Relaxed structures: Co2PtNiAl4

In Co2PtNiAl4, every Co atom was replaced by Cu or Ru. Each began in the structure of Co2PtNiAl4, and the atoms and the lattice relaxed within its symmetry.

Ru2PtNiAl4 (P4/mmm), held on the lattice of Co2PtNiAl4, relaxed in PBEsol (VASP):
{"group": "P4/mmm", "cell": {"a": 2.814, "c": 12.263}, "sites": [["Al", "2g", 0, 0, 0.1161], ["Al", "2g", 0, 0, 0.3607], ["Ni", "1c", 0.5, 0.5, 0], ["Pt", "1d", 0.5, 0.5, 0.5], ["Ru", "2h", 0.5, 0.5, 0.2387]]}
